Zr2CuAu3 (P4mm)

Zr2CuAu3 was derived from Zr2PtAu3 (P4mm) by replacing Pt by Cu.

How was it computed?
Structure relaxed by r2SCAN in a DFT program. Relaxed separately: the hybrid HSE12+SOC.

Computing times, on virtual CPUs of a shared AMD EPYC server
Method | k-points | One run
r2SCAN | 10×10×4 | 79 s on 1 CPU
HSE12+SOC | 8×8×3 | 2.3 min on 12 CPUs
One run is the wall time to compute the 6-atom cell from scratch, at fixed geometry with those k-points, plus any analysis of its bands, orbitals and charges, which differs between methods.

The plasma energy is the unscreened one, from the bands' slopes on the Fermi surface, which was sampled on a fine grid of its own, and not on the k-mesh. It is not the plasmon's energy, which is shifted by transitions between bands. Among metals that have been measured, Drude fits to optical data mostly come within 10% of such values for simple and noble metals. They are up to about 40% lower for transition metals and their compounds, and lower still for strongly correlated ones. The mean over directions is a root mean square. Spin-orbit coupling can matter with Au: in tests on metals with 5d elements, it lowered the plasma energy by 5% typically and 17% at most. The resistivity is only the part that phonons cause in a perfect, ordered crystal, by the Boltzmann equation with harmonic phonons and no thermal expansion. In tests, half of 74 compounds measured 1.1 to 2 times r2SCAN's value, or 1.2 to 2.1 times PBEsol's, in part from their defects. A quarter measured more, carbides often several times as much, and a few about a third less than was computed. Spin-orbit coupling is left out, and can matter with Au: in tests with Ta, W, Re, Ir and Pt, leaving it out put the resistivity 4 to 36% low. The mean over directions is the inverse of the mean conductivity, and is near a polycrystal's value. HSE12+SOC tends to make a metal's bands too wide and its moments too large, so a GGA is often nearer to measurement. HSE12 is a refit of the screened hybrid HSE06, with more exact exchange.

Where are the atoms?
{"space_group": "P4mm (No. 99)", "abc_angstrom": [3.516, 3.516, 8.719], "angles": [90, 90, 90], "sites": [["Zr", "1a", 0, 0, 0.9989], ["Zr", "1b", 0.5, 0.5, 0.4907], ["Cu", "1a", 0, 0, 0.3233], ["Au", "1a", 0, 0, 0.656], ["Au", "1b", 0.5, 0.5, 0.1758], ["Au", "1b", 0.5, 0.5, 0.8287]]}

What is known of its stability?
At 0 K, r2SCAN finds no imaginary vibration in a supercell of 192 atoms.

What does the calculation predict?
Property | r2SCAN | HSE12+SOC
Formation energy (eV/atom) | −0.508 | n/a
Volume per atom (Å³) | 17.97 | 17.82
Resistivity from phonons at 300 K (mean over directions), in μΩ cm | 85.1 | n/a
Drude plasma energy (mean over directions), in eV | 2.20 | n/a

It has no band gap in r2SCAN, and the states at the Fermi level are mainly Zr d. It has none in HSE12+SOC either. The force field EAM has no result, as it relaxes the crystal to another structure.